Crystal record: CaZnMnO4 (I4mm)

CaZnMnO4 was modelled from CaCdMnO4 (I4mm; itself made from Ca2MnO4 by substitution) by replacing Cd by Zn.

How was it computed?
Structure relaxed by PBEsol in the program VASP. Relaxed separately: the machine-learned potential SevenNet-l3i5.

Computing times, on virtual CPUs of a shared server
Method | k-points | One run
PBEsol (VASP) | 5×5×5 | 3.9 min on 4 CPUs
mBJ (VASP) | 5×5×5 | 14 min on 8 CPUs
SevenNet-l3i5 | n/a | under 1 s on 1 CPU
One run is the wall time to compute the 14-atom cell from scratch, at fixed geometry with those k-points, plus any analysis of its bands, orbitals and charges, which differs between methods.

A machine-learned potential finds that this structure, once disturbed, distorts and gains at least 142 meV per atom. The formation energy's elemental references include antiferromagnetic fcc Mn. In PBEsol, the valence edge lies off the points of symmetry and was only roughly located, which at times puts the hole mass 10% or more off. Bulk CaZnMnO4 was computed with one antiparallel order, which can lower its symmetry. At its relaxed geometry under PBEsol, the parallel order ends about 125 meV per magnetic atom higher, and no other order was tried.

Where are the atoms?
The crystal is tetragonal (I4mm). Its 14-atom cell in POSCAR format:
CaZnMnO4
1.0
3.6418 -3.6418 0
3.6414 3.6414 0
-1.8209 1.8209 5.6618
O Ca Mn Zn
8 2 2 2
Direct
0.8238 0 0.6476
0.1632 0 0.3263
0.7507 0.75 0.0014
0.7507 0.25 0.0014
0.3238 0.5 0.6476
0.6632 0.5 0.3263
0.2507 0.25 0.0014
0.2507 0.75 0.0014
0.3543 0 0.7085
0.8543 0.5 0.7085
0.0035 0 0.007
0.5035 0.5 0.007
0.6538 0 0.3076
0.1538 0.5 0.3076

What is known of its stability?
At 0 K, SevenNet-l3i5 finds it unstable, with imaginary vibration at the zone centre (down to 248i cm⁻¹).

What does the calculation predict?
Property | PBEsol | SevenNet-l3i5
Band gap (eV) | 0.70 | n/a
Formation energy (eV/atom) | −1.907 | n/a
Volume per atom (Å³) | 10.73 | 11.46
Harmonic-mean hole mass (m_e) | 2.15 | n/a

In PBEsol the gap is indirect; the valence edge is mainly Mn d and O p; the conduction edge is mainly Mn d. In GPAW, PBEsol gives a band gap of 0.80 eV.